Relaxed structures: B5N3PAs

Hydrostatic pressure was applied to B5N3PAs. The atoms and the lattice relaxed at each pressure.

B5N3PAs (Imm2), at 2 GPa, relaxed in r2SCAN (VASP):
{"group": "Imm2", "cell": {"a": 2.858, "b": 2.869, "c": 20.182}, "sites": [["As", "2a", 0, 0, 0.0406], ["B", "2b", 0, 0.5, 0.2224], ["B", "2b", 0, 0.5, 0.3909], ["B", "2b", 0, 0.5, 0.6049], ["B", "2b", 0, 0.5, 0.8068], ["B", "2b", 0, 0.5, 0.9748], ["N", "2a", 0, 0, 0.2653], ["N", "2a", 0, 0, 0.4328], ["N", "2a", 0, 0, 0.849], ["P", "2a", 0, 0, 0.6623]]}

B5N3PAs (Imm2), at 2 GPa, relaxed in PBEsol (VASP):
{"group": "Imm2", "cell": {"a": 2.846, "b": 2.857, "c": 20.178}, "sites": [["As", "2b", 0, 0.5, 0.0402], ["B", "2a", 0, 0, 0.2234], ["B", "2a", 0, 0, 0.3907], ["B", "2a", 0, 0, 0.605], ["B", "2a", 0, 0, 0.807], ["B", "2a", 0, 0, 0.9739], ["N", "2b", 0, 0.5, 0.2656], ["N", "2b", 0, 0.5, 0.4324], ["N", "2b", 0, 0.5, 0.849], ["P", "2b", 0, 0.5, 0.6627]]}

B5N3PAs (Imm2), at 4 GPa, relaxed in r2SCAN (VASP):
{"group": "Imm2", "cell": {"a": 2.851, "b": 2.861, "c": 20.133}, "sites": [["As", "2a", 0, 0, 0.0405], ["B", "2b", 0, 0.5, 0.2225], ["B", "2b", 0, 0.5, 0.3909], ["B", "2b", 0, 0.5, 0.6049], ["B", "2b", 0, 0.5, 0.8069], ["B", "2b", 0, 0.5, 0.9748], ["N", "2a", 0, 0, 0.2653], ["N", "2a", 0, 0, 0.4328], ["N", "2a", 0, 0, 0.849], ["P", "2a", 0, 0, 0.6623]]}

B5N3PAs (Imm2), at 4 GPa, relaxed in PBEsol (VASP):
{"group": "Imm2", "cell": {"a": 2.839, "b": 2.849, "c": 20.129}, "sites": [["As", "2a", 0, 0, 0.0402], ["B", "2b", 0, 0.5, 0.2235], ["B", "2b", 0, 0.5, 0.3907], ["B", "2b", 0, 0.5, 0.605], ["B", "2b", 0, 0.5, 0.807], ["B", "2b", 0, 0.5, 0.9738], ["N", "2a", 0, 0, 0.2657], ["N", "2a", 0, 0, 0.4324], ["N", "2a", 0, 0, 0.849], ["P", "2a", 0, 0, 0.6627]]}

B5N3PAs (Imm2), at 6 GPa, relaxed in r2SCAN (VASP):
{"group": "Imm2", "cell": {"a": 2.844, "b": 2.854, "c": 20.086}, "sites": [["As", "2a", 0, 0, 0.0405], ["B", "2b", 0, 0.5, 0.2226], ["B", "2b", 0, 0.5, 0.3909], ["B", "2b", 0, 0.5, 0.605], ["B", "2b", 0, 0.5, 0.8069], ["B", "2b", 0, 0.5, 0.9747], ["N", "2a", 0, 0, 0.2654], ["N", "2a", 0, 0, 0.4328], ["N", "2a", 0, 0, 0.849], ["P", "2a", 0, 0, 0.6623]]}

B5N3PAs (Imm2), at 6 GPa, relaxed in PBEsol (VASP):
{"group": "Imm2", "cell": {"a": 2.832, "b": 2.842, "c": 20.081}, "sites": [["As", "2b", 0, 0.5, 0.0401], ["B", "2a", 0, 0, 0.2236], ["B", "2a", 0, 0, 0.3907], ["B", "2a", 0, 0, 0.6051], ["B", "2a", 0, 0, 0.8071], ["B", "2a", 0, 0, 0.9737], ["N", "2b", 0, 0.5, 0.2657], ["N", "2b", 0, 0.5, 0.4324], ["N", "2b", 0, 0.5, 0.849], ["P", "2b", 0, 0.5, 0.6627]]}

B5N3PAs (Imm2), at 8 GPa, relaxed in r2SCAN (VASP):
{"group": "Imm2", "cell": {"a": 2.836, "b": 2.847, "c": 20.04}, "sites": [["As", "2b", 0, 0.5, 0.0404], ["B", "2a", 0, 0, 0.2227], ["B", "2a", 0, 0, 0.3909], ["B", "2a", 0, 0, 0.605], ["B", "2a", 0, 0, 0.8069], ["B", "2a", 0, 0, 0.9746], ["N", "2b", 0, 0.5, 0.2654], ["N", "2b", 0, 0.5, 0.4327], ["N", "2b", 0, 0.5, 0.849], ["P", "2b", 0, 0.5, 0.6624]]}

B5N3PAs (Imm2), at 8 GPa, relaxed in PBEsol (VASP):
{"group": "Imm2", "cell": {"a": 2.825, "b": 2.835, "c": 20.035}, "sites": [["As", "2b", 0, 0.5, 0.0401], ["B", "2a", 0, 0, 0.2237], ["B", "2a", 0, 0, 0.3907], ["B", "2a", 0, 0, 0.6051], ["B", "2a", 0, 0, 0.8071], ["B", "2a", 0, 0, 0.9736], ["N", "2b", 0, 0.5, 0.2657], ["N", "2b", 0, 0.5, 0.4323], ["N", "2b", 0, 0.5, 0.849], ["P", "2b", 0, 0.5, 0.6628]]}
